Relaxed structures: NaBaHfBiO6

The Na and Ba atoms of NaBaHfBiO6 were arranged in different patterns on the sites that they share. All patterns used one cell of 20 atoms with 4 of these sites, and the atoms and the lattice relaxed.

NaBaHfBiO6 (I-4m2), relaxed in r2SCAN (VASP):
{"group": "I-4m2", "cell": {"a": 5.858, "c": 8.284}, "sites": [["Ba", "2d", 0, 0.5, 0.75], ["Bi", "2a", 0, 0, 0], ["Hf", "2b", 0, 0, 0.5], ["Na", "2c", 0, 0.5, 0.25], ["O", "4e", 0, 0, 0.2519], ["O", "8g", 0.2481, 0.2481, 0.5]]}

NaBaHfBiO6 (started in I-4m2), relaxed in PBE (VASP):
{"group": "F-43m", "cell": {"a": 8.365}, "sites": [["Ba", "4c", 0.25, 0.25, 0.25], ["Bi", "4a", 0, 0, 0], ["Hf", "4b", 0, 0, 0.5], ["Na", "4d", 0.25, 0.25, 0.75], ["O", "24f", 0, 0, 0.2525]]}

NaBaHfBiO6 (P42/mmc), unstable to distortion according to a learned potential, relaxed in PBE (VASP):
{"group": "P4_2/mmc", "cell": {"a": 5.915, "c": 8.385}, "sites": [["Ba", "2e", 0, 0, 0.25], ["Bi", "2c", 0, 0.5, 0], ["Hf", "2d", 0, 0.5, 0.5], ["Na", "2f", 0.5, 0.5, 0.25], ["O", "4i", 0, 0.5, 0.2526], ["O", "8q", 0.2417, 0.2468, 0.5]]}

NaBaHfBiO6 (P4/nmm), unstable to distortion according to a learned potential, relaxed in PBE (VASP):
{"group": "P4/nmm", "origin": 2, "cell": {"a": 5.911, "c": 8.398}, "sites": [["Ba", "2a", 0.25, 0.75, 0], ["Bi", "2c", 0.25, 0.25, 0.2548], ["Hf", "2c", 0.25, 0.25, 0.7414], ["Na", "2b", 0.25, 0.75, 0.5], ["O", "2c", 0.25, 0.25, 0.5022], ["O", "2c", 0.25, 0.25, 0.9976], ["O", "8j", 0.0026, 0.0026, 0.7572]]}
